Relaxed structures: SrRhCoSnSi

In SrRhCoSnSi, every Sr atom was replaced by Ca, Ba or Ce. Each began in the structure of SrRhCoSnSi, and the atoms and the lattice relaxed within its symmetry.

SrRhCoSnSi (Imm2), relaxed in PBEsol (VASP):
{"group": "Imm2", "cell": {"a": 4.134, "b": 4.137, "c": 11.065}, "sites": [["Co", "2b", 0, 0.5, 0.7638], ["Rh", "2b", 0, 0.5, 0.2638], ["Si", "2a", 0, 0, 0.3565], ["Sn", "2a", 0, 0, 0.6265], ["Sr", "2a", 0, 0, 0.9894]]}

SrRhCoSnSi (Imm2), relaxed in vdW-DF2 (VASP):
{"group": "Imm2", "cell": {"a": 4.257, "b": 4.291, "c": 11.876}, "sites": [["Co", "2b", 0, 0.5, 0.7659], ["Rh", "2b", 0, 0.5, 0.2663], ["Si", "2a", 0, 0, 0.3507], ["Sn", "2a", 0, 0, 0.6313], ["Sr", "2a", 0, 0, 0.9858]]}

SrRhCoSnSi (Imm2), relaxed in r2SCAN (VASP):
{"group": "Imm2", "cell": {"a": 4.158, "b": 4.164, "c": 11.277}, "sites": [["Co", "2b", 0, 0.5, 0.7638], ["Rh", "2b", 0, 0.5, 0.2641], ["Si", "2a", 0, 0, 0.3534], ["Sn", "2a", 0, 0, 0.6296], ["Sr", "2a", 0, 0, 0.989]]}

SrRhCoSnSi (Imm2), relaxed in TM (VASP):
{"group": "Imm2", "cell": {"a": 4.148, "b": 4.149, "c": 10.981}, "sites": [["Co", "2b", 0, 0.5, 0.7366], ["Rh", "2b", 0, 0.5, 0.2365], ["Si", "2a", 0, 0, 0.6417], ["Sn", "2a", 0, 0, 0.375], ["Sr", "2a", 0, 0, 0.0101]]}

SrRhCoSnSi (Imm2), relaxed in LDA (SIESTA):
{"group": "Imm2", "cell": {"a": 4.104, "b": 4.121, "c": 10.907}, "sites": [["Co", "2b", 0, 0.5, 0.764], ["Rh", "2b", 0, 0.5, 0.2641], ["Si", "2a", 0, 0, 0.3581], ["Sn", "2a", 0, 0, 0.6238], ["Sr", "2a", 0, 0, 0.9899]]}

CaRhCoSnSi (Imm2), relaxed in vdW-DF2 (VASP):
{"group": "Imm2", "cell": {"a": 4.202, "b": 4.233, "c": 11.224}, "sites": [["Ca", "2a", 0, 0, 0.9815], ["Co", "2b", 0, 0.5, 0.7676], ["Rh", "2b", 0, 0.5, 0.2676], ["Si", "2a", 0, 0, 0.3611], ["Sn", "2a", 0, 0, 0.6223]]}

CaRhCoSnSi (Imm2), relaxed in r2SCAN (VASP):
{"group": "Imm2", "cell": {"a": 4.097, "b": 4.105, "c": 10.808}, "sites": [["Ca", "2a", 0, 0, 0.986], ["Co", "2b", 0, 0.5, 0.7651], ["Rh", "2b", 0, 0.5, 0.2652], ["Si", "2a", 0, 0, 0.3618], ["Sn", "2a", 0, 0, 0.622]]}

BaRhCoSnSi (Imm2), relaxed in vdW-DF2 (VASP):
{"group": "Imm2", "cell": {"a": 4.25, "b": 4.298, "c": 13.238}, "sites": [["Ba", "2a", 0, 0, 0.9863], ["Co", "2b", 0, 0.5, 0.765], ["Rh", "2b", 0, 0.5, 0.2656], ["Si", "2a", 0, 0, 0.339], ["Sn", "2a", 0, 0, 0.6442]]}

BaRhCoSnSi (Imm2), relaxed in r2SCAN (VASP):
{"group": "Imm2", "cell": {"a": 4.132, "b": 4.157, "c": 12.75}, "sites": [["Ba", "2a", 0, 0, 0.9882], ["Co", "2b", 0, 0.5, 0.7637], ["Rh", "2b", 0, 0.5, 0.2642], ["Si", "2a", 0, 0, 0.3395], ["Sn", "2a", 0, 0, 0.6443]]}

BaRhCoSnSi (Imm2), relaxed in LDA (SIESTA):
{"group": "Imm2", "cell": {"a": 4.104, "b": 4.13, "c": 12.019}, "sites": [["Ba", "2a", 0, 0, 0.9887], ["Co", "2b", 0, 0.5, 0.764], ["Rh", "2b", 0, 0.5, 0.2642], ["Si", "2a", 0, 0, 0.3462], ["Sn", "2a", 0, 0, 0.637]]}

BaRhCoSnSi (Imm2), held on the lattice of SrRhCoSnSi, relaxed in PBEsol (VASP):
{"group": "Imm2", "cell": {"a": 4.134, "b": 4.136, "c": 11.066}, "sites": [["Ba", "2a", 0, 0, 0.9916], ["Co", "2b", 0, 0.5, 0.763], ["Rh", "2b", 0, 0.5, 0.2631], ["Si", "2a", 0, 0, 0.3524], ["Sn", "2a", 0, 0, 0.6299]]}

BaRhCoSnSi (Imm2), held on the lattice of SrRhCoSnSi, relaxed in vdW-DF2 (VASP):
{"group": "Imm2", "cell": {"a": 4.257, "b": 4.291, "c": 11.876}, "sites": [["Ba", "2a", 0, 0, 0.9906], ["Co", "2b", 0, 0.5, 0.7638], ["Rh", "2b", 0, 0.5, 0.2647], ["Si", "2a", 0, 0, 0.3457], ["Sn", "2a", 0, 0, 0.6352]]}

BaRhCoSnSi (Imm2), held on the lattice of SrRhCoSnSi, relaxed in r2SCAN (VASP):
{"group": "Imm2", "cell": {"a": 4.159, "b": 4.164, "c": 11.277}, "sites": [["Ba", "2a", 0, 0, 0.9918], ["Co", "2b", 0, 0.5, 0.7628], ["Rh", "2b", 0, 0.5, 0.2633], ["Si", "2a", 0, 0, 0.3488], ["Sn", "2a", 0, 0, 0.6334]]}
